Crystal record: PtPd2GaAl2 (Cmmm)

This crystal was modelled from PtNi2GaAl2 (Cmmm; itself made from NiAl by substitution) by replacing Ni by Pd.

Structure relaxed by PBE in a DFT program. Relaxed separately: the machine-learned potential PET-OMat-S.

Computing times, on virtual CPUs of a shared Intel Xeon (Granite Rapids) server
Method | k-points | One run
PBE | 9×9×12 | 2.9 min on 1 CPU
r2SCAN | 9×9×12 | 2.2 min on 1 CPU
PET-OMat-S | n/a | under 1 s on 1 CPU
One run is the wall time to compute the 6-atom cell from scratch, at fixed geometry with those k-points, plus any analysis of its bands, orbitals and charges, which differs between methods.

The density of states is a broadened average over interpolated bands, and can be 20% or more from the value at the Fermi level itself.

The crystal is orthorhombic (Cmmm). Its primitive cell in POSCAR format:
PtPd2GaAl2
1.0
2.1855 -6.5391 0
2.1855 6.5391 0
0 0 3.1036
Al Pd Ga Pt
2 2 1 1
Direct
0.8335 0.1665 0.5
0.1665 0.8335 0.5
0.6705 0.3295 0
0.3295 0.6705 0
0.5 0.5 0.5
0 0 0

Method | Formation energy (eV/atom) | Volume per atom (Å³) | Bulk modulus (GPa) | Density of states at E_F (states/eV per atom)
PBE | −0.759 | 14.79 | n/a | 0.32
PET-OMat-S | −0.766 | 14.81 | 151 | n/a

It has no band gap in PBE.

At 0 K, PET-OMat-S finds no imaginary vibration in a supercell of 12 atoms.